Cs3KNa4Se4 (P-43m)

Cs3KNa4Se4 was built from RbLiSe (F-43m; itself made from Li2S by substitution) by replacing Li by Na, then replacing Rb by K, then replacing 75% of the K by Cs in an ordered pattern.

Our DFT code relaxed the cell in r2SCAN, with our DFT code's soft PAW datasets, plane waves to 500 eV, Gaussian smearing of 0.02 eV. That geometry also served for the hybrid HSE06 (our DFT code). A copy was also relaxed with the machine-learned potential PET-OMAD-S.

A machine-learned potential finds that this structure, once disturbed, distorts and gains at least 92 meV per atom.

The crystal is cubic (P-43m). Its primitive cell in POSCAR format:
Cs3KNa4Se4
1.0
0 -7.7207 0
0 0 7.7207
-7.7207 0 0
Na Se Cs K
4 4 3 1
Direct
0.75 0.25 0.75
0.75 0.75 0.25
0.25 0.25 0.25
0.25 0.75 0.75
0.9888 0.0112 0.0112
0.9888 0.4888 0.4888
0.5112 0.0112 0.4888
0.5112 0.4888 0.0112
0.25 0.75 0.25
0.25 0.25 0.75
0.75 0.75 0.75
0.75 0.25 0.25

At 0 K, r2SCAN finds it unstable, with imaginary vibration at the zone centre (down to 50i cm⁻¹).

Property | Method and value
Band gap (eV) | r2SCAN gives 1.96, HSE06 gives 2.36
Formation energy (eV/atom) | r2SCAN gives −1.110, PET-OMAD-S gives −0.937
Volume per atom (Å³) | r2SCAN gives 38.35, PET-OMAD-S gives 36.90
Harmonic-mean electron mass (m_e) | r2SCAN gives 0.319
Harmonic-mean hole mass (m_e) | r2SCAN gives 1.95
Mean electronic permittivity | r2SCAN gives 3.49

In r2SCAN the gap is direct in this ordered cell; the valence edge is mainly Se p.

Computing times, on virtual CPUs of a shared Intel Xeon (Granite Rapids) server
Method | k-points | One run
r2SCAN (our DFT code) | 4×4×4 | 2.1 min on 1 CPU
r2SCAN (GPAW) | 4×4×4 | not given
RPBE (VASP) | 4×4×4 | not given
HSE06 (our DFT code) | 2×2×2 | 1.8 min on 4 CPUs
PET-OMAD-S | n/a | under 1 s on 1 CPU
One run is the wall time to compute the 12-atom cell from scratch, at fixed geometry with those k-points, plus any analysis of its bands, orbitals and charges, which differs between methods.